Relaxed structures: ZrO2

The crystal structure of ZrO2 was changed from fluorite to P42/nmc, Pbca or P21/c. The composition was held, and the atoms and the lattice relaxed within each structure's symmetry.

ZrO2 (Pbca), relaxed in LDA (VASP):
{"group": "Pbca", "cell": {"a": 5.167, "b": 5.253, "c": 10.106}, "sites": [["O", "8c", 0.1657, 0.17, 0.4664], ["O", "8c", 0.2485, 0.0886, 0.2241], ["Zr", "8c", 0.0417, 0.6587, 0.8612]]}
